Relaxed structures: Zr4Ag

Films of Zr4Ag with (101) faces were cut to different thicknesses. Each has the bulk's composition, and bare surfaces. Indices refer to the conventional cell of the ordered crystal (I4/m). On the tetragonal axes of the simpler crystal in which Zr and Ag aren't told apart, (101) is of the type {215}. The in-plane lattice was held at the bulk's, and all atoms relaxed.

Zr4Ag (I4/m), relaxed in PBEsol (VASP):
{"group": "I4/m", "cell": {"a": 7.101, "c": 4.145}, "sites": [["Ag", "2a", 0, 0, 0], ["Zr", "8h", 0.1105, 0.6934, 0.5]]}

The (101) surface of Zr4Ag (I4/m), 3.6 Å film, relaxed in PBEsol (VASP):
5
Lattice="5.4318 -0.0052 0 -0.7857 5.3747 0 0 0 15.7794" pbc="T T F"
Zr 1.195 1.432 6.568
Zr 4.074 0.063 7.766
Ag 0.777 4.023 7.89
Zr 3.696 2.602 8.014
Zr 1.144 1.239 9.211

The (101) surface of Zr4Ag (I4/m), 7.1 Å film, relaxed in PBEsol (VASP):
10
Lattice="5.4318 -0.0052 0 -0.7857 5.3747 0 0 0 19.3412" pbc="T T F"
Zr 1.773 1.315 6.879
Zr 4.72 0.092 7.258
Ag 0.922 3.89 7.761
Zr 3.721 2.644 8.48
Zr 0.72 1.399 9.657
Zr 2.396 5.294 9.684
Zr 4.826 4.044 10.861
Ag 2.193 2.804 11.58
Zr 4.613 1.222 12.083
Zr 2.128 0.004 12.463

The (101) surface of Zr4Ag (I4/m), 10.7 Å film, relaxed in PBEsol (VASP):
15
Lattice="5.4318 -0.0052 0 -0.7857 5.3747 0 0 0 22.903" pbc="T T F"
Zr 1.359 1.585 6.736
Zr 4.27 0.02 7.316
Ag 0.777 4.179 7.844
Zr 3.487 2.672 8.432
Zr 0.631 1.335 9.432
Zr 3.277 0.082 10.098
Zr -0.422 3.964 10.615
Ag 2.339 2.671 11.451
Zr 5.1 1.378 12.288
Zr 1.401 5.26 12.805
Zr 4.047 4.007 13.471
Zr 1.191 2.67 14.471
Ag 3.901 1.163 15.059
Zr 0.408 5.322 15.587
Zr 3.319 3.757 16.167
